Relaxed structures: TiSTe

Sheets with different numbers of (0001) layers were taken from layered TiSTe, stacked as in the bulk. Indices refer to the conventional cell of the ordered crystal (R-3m). Each sheet stands free in vacuum, and its atoms and in-plane lattice relaxed.

TiSTe (R-3m), relaxed in r2SCAN+D3(BJ):
{"group": "R-3m", "cell": {"a": 3.58, "c": 38.078}, "sites": [["S", "6c", 0, 0, 0.372], ["Te", "6c", 0, 0, 0.2137], ["Ti", "6c", 0, 0, 0.0705]]}

TiSTe (R-3m), relaxed in rVV10:
{"group": "R-3m", "cell": {"a": 3.625, "c": 38.331}, "sites": [["S", "6c", 0, 0, 0.3717], ["Te", "6c", 0, 0, 0.2133], ["Ti", "6c", 0, 0, 0.0701]]}

A sheet of TiSTe (R-3m), 1 layer, relaxed in r2SCAN+D3(BJ):
3
Lattice="3.5896 0 0 -1.7948 3.1087 0 0 0 16.1276" pbc="T T F"
S 0 2.072 6.519
Ti 0 0 7.726
Te 1.795 1.036 9.598

A sheet of TiSTe (R-3m), 1 layer, relaxed in rVV10:
3
Lattice="3.627 0 0 -1.8135 3.1411 0 0 0 16.1276" pbc="T T F"
S 0 2.094 6.505
Ti 0 0 7.712
Te 1.814 1.047 9.626

A sheet of TiSTe (R-3m), 2 layers, relaxed in r2SCAN+D3(BJ):
6
Lattice="3.5872 0 0 -1.7936 3.1066 0 0 0 22.8318" pbc="T T F"
S 0 2.071 6.533
Ti 0 0 7.742
Te 1.794 1.035 9.613
Te 0 0 13.219
Ti 1.794 1.035 15.09
S 0 2.071 16.299

A sheet of TiSTe (R-3m), 2 layers, relaxed in rVV10:
6
Lattice="3.6295 0 0 -1.8147 3.1433 0 0 0 22.8318" pbc="T T F"
S 0 2.095 6.502
Ti 0 0 7.71
Te 1.815 1.048 9.623
Te 0 0 13.208
Ti 1.815 1.048 15.122
S 0 2.095 16.329

A sheet of TiSTe (R-3m), 3 layers, relaxed in r2SCAN+D3(BJ):
9
Lattice="3.5834 0 0 -1.7917 3.1034 0 0 0 28.9042" pbc="T T F"
S 0 2.069 6.545
Ti 0 0 7.756
Te 1.792 1.034 9.628
Te 0 0 13.231
Ti 1.792 1.034 15.1
S 0 2.069 16.311
S 0 0 19.269
Ti 1.792 1.034 20.479
Te 0 2.069 22.35

A sheet of TiSTe (R-3m), 3 layers, relaxed in rVV10:
9
Lattice="3.6249 0 0 -1.8124 3.1393 0 0 0 28.9042" pbc="T T F"
S 0 2.093 6.493
Ti 0 0 7.703
Te 1.813 1.046 9.618
Te 0 0 13.206
Ti 1.813 1.046 15.118
S 0 2.093 16.333
S 0 0 19.286
Ti 1.813 1.046 20.5
Te 0 2.093 22.412
